Relaxed structures: TiMoC2

Films of TiMoC2 with (11-20) faces were cut to different thicknesses. Each has the bulk's composition, and bare surfaces. Indices refer to the conventional cell of the ordered crystal (R-3m). On the cubic axes of the simpler crystal in which Ti and Mo aren't told apart, (11-20) is of the type {110}. The in-plane lattice was held at the bulk's, and all atoms relaxed.

The (11-20) surface of TiMoC2 (R-3m), 4.5 Å film, relaxed in r2SCAN (VASP):
12
Lattice="5.3481 0.0014 0 -1.7471 4.9958 0 0 0 16.0303" pbc="T T F"
C 0.95 1.209 6.459
C 2.651 3.788 6.459
Ti -0.874 2.498 6.611
Mo 2.674 0.001 6.689
Ti 0 0 8.015
C 3.587 1.257 8.015
Mo 1.8 2.499 8.015
C 0.014 3.741 8.015
Mo 2.674 0.001 9.341
Ti -0.874 2.498 9.42
C 0.95 1.209 9.571
C 2.651 3.788 9.571

The (11-20) surface of TiMoC2 (R-3m), 4.5 Å film, relaxed in PBEsol (GPAW):
12
Lattice="5.3048 0.0002 0 -1.734 4.9585 0 0 0 16.0303" pbc="T T F"
C 0.943 1.201 6.466
C 2.627 3.758 6.466
Ti -0.867 2.479 6.614
Mo 2.652 0 6.696
Ti 0 0 8.015
C 3.56 1.251 8.015
Mo 1.785 2.479 8.015
C 0.011 3.708 8.015
Mo 2.652 0 9.335
Ti -0.867 2.479 9.416
C 0.943 1.201 9.564
C 2.627 3.758 9.564

The (11-20) surface of TiMoC2 (R-3m), 6.1 Å film, relaxed in r2SCAN (VASP):
16
Lattice="5.3481 0.0014 0 -1.7471 4.9958 0 0 0 17.5455" pbc="T T F"
C 0.972 1.19 6.472
C 2.629 3.807 6.472
Ti -0.874 2.498 6.615
Mo 2.674 0.001 6.744
Ti 0 0 7.941
Mo 1.8 2.499 7.874
C 3.593 1.274 7.969
C 0.008 3.723 7.969
C 0.881 1.225 9.576
Ti -0.874 2.498 9.604
C 2.72 3.772 9.576
Mo 2.674 0.001 9.671
Mo 1.8 2.499 10.802
Ti 0 0 10.931
C 3.503 1.309 11.073
C 0.098 3.688 11.073

The (11-20) surface of TiMoC2 (R-3m), 6.1 Å film, relaxed in PBEsol (GPAW):
16
Lattice="5.3048 0.0002 0 -1.734 4.9585 0 0 0 17.5455" pbc="T T F"
C 0.968 1.18 6.472
C 2.603 3.778 6.472
Ti -0.867 2.479 6.627
Mo 2.652 0 6.748
Mo 1.785 2.479 7.924
Ti 0 0 7.958
C 3.565 1.262 7.992
C 0.006 3.696 7.992
Mo 2.652 0 9.621
C 0.873 1.217 9.553
Ti -0.867 2.479 9.588
C 2.698 3.742 9.553
Mo 1.785 2.479 10.797
Ti 0 0 10.918
C 3.47 1.299 11.073
C 0.101 3.66 11.073

The (11-20) surface of TiMoC2 (R-3m), 7.6 Å film, relaxed in r2SCAN (VASP):
20
Lattice="5.3481 0.0014 0 -1.7471 4.9958 0 0 0 19.0606" pbc="T T F"
C 0.968 1.192 6.442
C 2.633 3.805 6.442
Ti -0.874 2.498 6.615
Mo 2.674 0.001 6.716
Mo 1.8 2.499 7.867
Ti 0 0 7.969
C 3.595 1.26 7.979
C 0.006 3.737 7.979
Mo 2.674 0.001 9.53
C 0.892 1.251 9.53
Ti -0.874 2.498 9.53
C 2.709 3.746 9.53
Ti 0 0 11.091
C 3.595 1.26 11.082
C 0.006 3.737 11.082
Mo 1.8 2.499 11.193
Mo 2.674 0.001 12.345
Ti -0.874 2.498 12.445
C 0.968 1.192 12.619
C 2.633 3.805 12.619

The (11-20) surface of TiMoC2 (R-3m), 7.6 Å film, relaxed in PBEsol (GPAW):
20
Lattice="5.3048 0.0002 0 -1.734 4.9585 0 0 0 19.0606" pbc="T T F"
C 0.964 1.182 6.451
C 2.606 3.777 6.451
Ti -0.867 2.479 6.629
Mo 2.652 0 6.73
Mo 1.785 2.479 7.93
Ti 0 0 7.99
C 3.565 1.25 7.997
C 0.006 3.708 7.997
Mo 2.652 0 9.53
C 0.883 1.244 9.53
Ti -0.867 2.479 9.53
C 2.687 3.714 9.53
Ti 0 0 11.071
C 3.565 1.25 11.064
Mo 1.785 2.479 11.131
C 0.006 3.708 11.064
Mo 2.652 0 12.331
Ti -0.867 2.479 12.431
C 0.964 1.182 12.61
C 2.606 3.777 12.61

The (11-20) surface of TiMoC2 (R-3m), 9.1 Å film, relaxed in r2SCAN (VASP):
24
Lattice="5.3481 0.0014 0 -1.7471 4.9958 0 0 0 20.5758" pbc="T T F"
C 0.977 1.189 6.431
C 2.624 3.809 6.431
Ti -0.874 2.498 6.592
Mo 2.674 0.001 6.713
Mo 1.8 2.499 7.868
Ti 0 0 7.965
C 3.606 1.276 7.967
C -0.005 3.721 7.967
Mo 2.674 0.001 9.482
C 0.895 1.252 9.525
Ti -0.874 2.498 9.532
C 2.706 3.745 9.525
Ti 0 0 11.044
C 3.579 1.247 11.05
Mo 1.8 2.499 11.093
C 0.022 3.75 11.05
C 0.868 1.223 12.609
Ti -0.874 2.498 12.61
C 2.733 3.774 12.609
Mo 2.674 0.001 12.708
Mo 1.8 2.499 13.862
Ti 0 0 13.983
C 3.497 1.311 14.145
C 0.104 3.687 14.145

The (11-20) surface of TiMoC2 (R-3m), 9.1 Å film, relaxed in PBEsol (GPAW):
24
Lattice="5.3048 0.0002 0 -1.734 4.9585 0 0 0 20.5758" pbc="T T F"
C 0.973 1.178 6.441
C 2.598 3.781 6.441
Ti -0.867 2.479 6.611
Mo 2.652 0 6.732
Mo 1.785 2.479 7.911
Ti 0 0 7.987
C 3.574 1.265 7.989
C -0.003 3.694 7.989
Mo 2.652 0 9.498
C 0.888 1.247 9.525
Ti -0.867 2.479 9.533
C 2.683 3.712 9.525
Ti 0 0 11.043
C 3.55 1.233 11.051
Mo 1.785 2.479 11.077
C 0.021 3.726 11.051
C 0.864 1.215 12.586
Ti -0.867 2.479 12.589
C 2.707 3.744 12.586
Mo 2.652 0 12.665
Mo 1.785 2.479 13.844
Ti 0 0 13.965
C 3.465 1.301 14.135
C 0.105 3.657 14.135
